Relaxed structures: LaScZn2

In LaScZn2, every Zn atom was replaced by Al, Cu or Ga. Each began in the structure of LaScZn2, and the atoms and the lattice relaxed within its symmetry.

LaScZn2 (P4/mmm), relaxed in BEEF-vdW (VASP):
{"group": "P4/mmm", "cell": {"a": 3.52, "c": 7.34}, "sites": [["La", "1a", 0, 0, 0], ["Sc", "1b", 0, 0, 0.5], ["Zn", "2h", 0.5, 0.5, 0.2963]]}

LaScZn2 (P4/mmm), relaxed in HSE06 (our DFT code):
{"group": "P4/mmm", "cell": {"a": 3.521, "c": 7.319}, "sites": [["La", "1a", 0, 0, 0], ["Sc", "1b", 0, 0, 0.5], ["Zn", "2h", 0.5, 0.5, 0.2971]]}

LaScAl2 (P4/mmm), relaxed in BEEF-vdW (VASP):
{"group": "P4/mmm", "cell": {"a": 3.586, "c": 7.238}, "sites": [["Al", "2h", 0.5, 0.5, 0.2941], ["La", "1a", 0, 0, 0], ["Sc", "1b", 0, 0, 0.5]]}

LaScCu2 (P4/mmm), relaxed in PBEsol (our DFT code):
{"group": "P4/mmm", "cell": {"a": 3.314, "c": 7.06}, "sites": [["Cu", "2h", 0.5, 0.5, 0.3022], ["La", "1a", 0, 0, 0], ["Sc", "1b", 0, 0, 0.5]]}

LaScCu2 (P4/mmm), relaxed in BEEF-vdW (VASP):
{"group": "P4/mmm", "cell": {"a": 3.409, "c": 7.178}, "sites": [["Cu", "2h", 0.5, 0.5, 0.3002], ["La", "1a", 0, 0, 0], ["Sc", "1b", 0, 0, 0.5]]}

LaScCu2 (P4/mmm), relaxed in r2SCAN+SOC (our DFT code):
{"group": "P4/mmm", "cell": {"a": 3.353, "c": 7.156}, "sites": [["Cu", "2h", 0.5, 0.5, 0.3043], ["La", "1a", 0, 0, 0], ["Sc", "1b", 0, 0, 0.5]]}

LaScCu2 (P4/mmm), relaxed in HSE06 (our DFT code):
{"group": "P4/mmm", "cell": {"a": 3.427, "c": 7.076}, "sites": [["Cu", "2h", 0.5, 0.5, 0.3011], ["La", "1a", 0, 0, 0], ["Sc", "1b", 0, 0, 0.5]]}

LaScGa2 (P4/mmm), relaxed in BEEF-vdW (VASP):
{"group": "P4/mmm", "cell": {"a": 3.569, "c": 7.184}, "sites": [["Ga", "2h", 0.5, 0.5, 0.2926], ["La", "1a", 0, 0, 0], ["Sc", "1b", 0, 0, 0.5]]}

LaScCu2 (P4/mmm), held on the lattice of LaScZn2, relaxed in r2SCAN (our DFT code):
{"group": "P4/mmm", "cell": {"a": 3.491, "c": 7.262}, "sites": [["Cu", "2h", 0.5, 0.5, 0.3088], ["La", "1a", 0, 0, 0], ["Sc", "1b", 0, 0, 0.5]]}

LaScCu2 (P4/mmm), held on the lattice of LaScZn2, relaxed in PBEsol (our DFT code):
{"group": "P4/mmm", "cell": {"a": 3.433, "c": 7.211}, "sites": [["Cu", "2h", 0.5, 0.5, 0.3065], ["La", "1a", 0, 0, 0], ["Sc", "1b", 0, 0, 0.5]]}

LaScCu2 (P4/mmm), held on the lattice of LaScZn2, relaxed in BEEF-vdW (VASP):
{"group": "P4/mmm", "cell": {"a": 3.52, "c": 7.34}, "sites": [["Cu", "2h", 0.5, 0.5, 0.3024], ["La", "1a", 0, 0, 0], ["Sc", "1b", 0, 0, 0.5]]}

LaScCu2 (P4/mmm), held on the lattice of LaScZn2, relaxed in r2SCAN+SOC (our DFT code):
{"group": "P4/mmm", "cell": {"a": 3.489, "c": 7.266}, "sites": [["Cu", "2h", 0.5, 0.5, 0.3087], ["La", "1a", 0, 0, 0], ["Sc", "1b", 0, 0, 0.5]]}

LaScCu2 (P4/mmm), held on the lattice of LaScZn2, relaxed in HSE06 (our DFT code):
{"group": "P4/mmm", "cell": {"a": 3.52, "c": 7.325}, "sites": [["Cu", "2h", 0.5, 0.5, 0.3049], ["La", "1a", 0, 0, 0], ["Sc", "1b", 0, 0, 0.5]]}
